Relaxed structures: C2H3N

In C2H3N at 3 GPa, every H atom was replaced by F or Cl. Each began in the structure of C2H3N, and the atoms and the lattice relaxed at 3 GPa within its symmetry.

C2H3N (Cmc21), at 3 GPa, relaxed in rVV10 (our DFT code):
{"group": "Cmc2_1", "cell": {"a": 5.506, "b": 4.926, "c": 7.285}, "sites": [["C", "4a", 0, 0.0533, 0.1282], ["C", "4a", 0, 0.2771, 0.0007], ["H", "4a", 0, 0.1392, 0.5523], ["H", "8b", 0.1622, 0.0643, 0.2152], ["N", "4a", 0, 0.457, 0.8972]]}

C2F3N (Cmc21), at 3 GPa, relaxed in HSE06+D3 (VASP):
{"group": "Cmc2_1", "cell": {"a": 6.487, "b": 5.507, "c": 8.136}, "sites": [["C", "4a", 0, 0.0905, 0.1228], ["C", "4a", 0, 0.2887, 0.0014], ["F", "4a", 0, 0.1232, 0.5459], ["F", "8b", 0.167, 0.1031, 0.217], ["N", "4a", 0, 0.4404, 0.9048]]}

C2F3N (Cmc21), at 3 GPa, relaxed in rVV10 (our DFT code):
{"group": "Cmc2_1", "cell": {"a": 6.397, "b": 5.5, "c": 8.114}, "sites": [["C", "4a", 0, 0.0919, 0.1223], ["C", "4a", 0, 0.2929, 0.0018], ["F", "4a", 0, 0.1245, 0.5426], ["F", "8b", 0.1718, 0.102, 0.2185], ["N", "4a", 0, 0.4473, 0.9051]]}

C2F3N (Cmc21), at 3 GPa, relaxed in r2SCAN+D3(BJ) (our DFT code):
{"group": "Cmc2_1", "cell": {"a": 6.508, "b": 5.432, "c": 8.024}, "sites": [["C", "4a", 0, 0.0878, 0.124], ["C", "4a", 0, 0.2877, 0.9996], ["F", "4a", 0, 0.1294, 0.5471], ["F", "8b", 0.1663, 0.1013, 0.2192], ["N", "4a", 0, 0.439, 0.8998]]}

C2Cl3N (Cmc21), at 3 GPa, relaxed in HSE06+D3 (VASP):
{"group": "Cmc2_1", "cell": {"a": 6.776, "b": 6.707, "c": 9.501}, "sites": [["C", "4a", 0, 0.0015, 0.109], ["C", "4a", 0, 0.1772, 0.0181], ["Cl", "4a", 0, 0.2135, 0.5044], ["Cl", "8b", 0.2117, 0.01, 0.215], ["N", "4a", 0, 0.3167, 0.9475]]}

C2Cl3N (Cmc21), at 3 GPa, relaxed in rVV10 (our DFT code):
{"group": "Cmc2_1", "cell": {"a": 6.598, "b": 6.662, "c": 9.35}, "sites": [["C", "4a", 0, 0.0063, 0.6081], ["C", "4a", 0, 0.1727, 0.0178], ["Cl", "4a", 0, 0.2257, 0.498], ["Cl", "8b", 0.2219, 0.0005, 0.2188], ["N", "4a", 0, 0.3163, 0.9474]]}

C2Cl3N (Cmc21), at 3 GPa, relaxed in r2SCAN+D3(BJ) (our DFT code):
{"group": "Cmc2_1", "cell": {"a": 6.586, "b": 6.702, "c": 9.367}, "sites": [["C", "4a", 0, 0.0095, 0.6081], ["C", "4a", 0, 0.1685, 0.0189], ["Cl", "4a", 0, 0.224, 0.4982], ["Cl", "8b", 0.22, 0.0034, 0.717], ["N", "4a", 0, 0.3105, 0.9497]]}
